Relaxed structures: WMoSe2Te2

Superlattices of WMoSe2Te2 and WMoS2Te2 were built with (0001) interfaces. Each has n planes of Se and then n of S, and n was varied. Each stands free: its atoms and lattice relaxed, so the two kinds of layer share one in-plane lattice. The two pure crystals are given unstrained, in the same structure.

WMoSeSTe2 (P3m1), 1 + 1 superlattice, relaxed in rev-vdW-DF2 (VASP):
{"group": "P3m1", "cell": {"a": 3.383, "c": 13.316}, "sites": [["Mo", "1a", 0, 0, 0.2639], ["S", "1b", "1/3", "2/3", 0.374], ["Se", "1a", 0, 0, 0.8769], ["Te", "1a", 0, 0, 0.6108], ["Te", "1b", "1/3", "2/3", 0.121], ["W", "1b", "1/3", "2/3", 0.7535]]}

WMoSeSTe2 (P3m1), 2 + 2 superlattice, relaxed in rev-vdW-DF2 (VASP):
{"group": "P3m1", "cell": {"a": 3.382, "c": 26.649}, "sites": [["Mo", "1a", 0, 0, 0.1341], ["Mo", "1a", 0, 0, 0.625], ["S", "1a", 0, 0, 0.4347], ["S", "1b", "1/3", "2/3", 0.1891], ["Se", "1a", 0, 0, 0.9406], ["Se", "1b", "1/3", "2/3", 0.6862], ["Te", "1a", 0, 0, 0.3077], ["Te", "1a", 0, 0, 0.8076], ["Te", "1b", "1/3", "2/3", 0.0627], ["Te", "1b", "1/3", "2/3", 0.5539], ["W", "1b", "1/3", "2/3", 0.3794], ["W", "1b", "1/3", "2/3", 0.8789]]}
